Crystal record: Mg4Zn4S7Se (P3m1)

The starting structure is that of ZnS (P6_3mc), with 1/2 of the Zn replaced by Mg and 1/8 of the S replaced by Se in one ordered arrangement.

How was it computed?
HSE06: hybrid DFT (VASP), gave the structure
r2SCAN: meta-GGA DFT (VASP), relaxed for itself
MACE-MPA-0: machine-learned potential, relaxed for itself

Computing times, on virtual CPUs of a shared AMD EPYC server
Method | k-points | One run
HSE06 (VASP) | 4×4×1 | not given
r2SCAN (VASP) | 7×7×1 | not given
mBJ (VASP) | 7×7×1 | not given
TASK (GPAW) | 7×7×1 | 8.6 min on 2 CPUs
DD-RSH-CAM (VASP) | 4×4×1 | not given
MACE-MPA-0 | n/a | under 1 s on 1 CPU
One run is the wall time to compute the 16-atom cell from scratch, at fixed geometry with those k-points, plus any analysis of its bands, orbitals and charges, which differs between methods. One run of DD-RSH-CAM (VASP) leaves out the run for its permittivity. Semilocal runs correct the energies, forces and stresses of HSE06 (VASP) for a coarse k-mesh, and a single run's time leaves them out.

The formation energy's elemental references include the S8 molecule. The HSE06 k-mesh is coarse, which can put its gap about 0.05 eV off.

Where are the atoms?
data_Mg4Zn4S7Se
_symmetry_space_group_name_H-M 'P3m1'
_symmetry_Int_Tables_number 156
_cell_length_a 3.941
_cell_length_b 3.941
_cell_length_c 25.831
_cell_angle_alpha 90
_cell_angle_beta 90
_cell_angle_gamma 120
loop_
_atom_site_label
_atom_site_fract_x
_atom_site_fract_y
_atom_site_fract_z
Mg1 0.6667 0.3333 0.3781
Mg2 0.3333 0.6667 0.131
Mg3 0 0 0.9916
Mg4 0.3333 0.6667 0.6254
S1 0.6667 0.3333 0.4732
S2 0.3333 0.6667 0.226
S3 0 0 0.3457
S4 0.6667 0.3333 0.9597
S5 0.3333 0.6667 0.7205
S6 0 0 0.8402
S7 0 0 0.593
Zn1 0 0 0.2547
Zn2 0.6667 0.3333 0.8687
Zn3 0 0 0.7492
Zn4 0 0 0.502
Se1 0 0 0.091

What does the calculation predict?
Property | HSE06 | r2SCAN | MACE-MPA-0
Band gap (eV) | 3.13 | 2.62 | n/a
Formation energy (eV/atom) | −1.209 | −1.271 | −1.074
Volume per atom (Å³) | 21.71 | 21.44 | 22.18
Bulk modulus (GPa) | n/a | n/a | 60

In HSE06 the gap is direct; the valence edge is mainly Se p; the conduction edge is mainly Zn s and S s. LDA in the program GPAW disagrees on the band gap, giving 1.78 eV.

What is known of its stability?
At 0 K, PBEsol in the program VASP finds no imaginary vibration at the zone centre.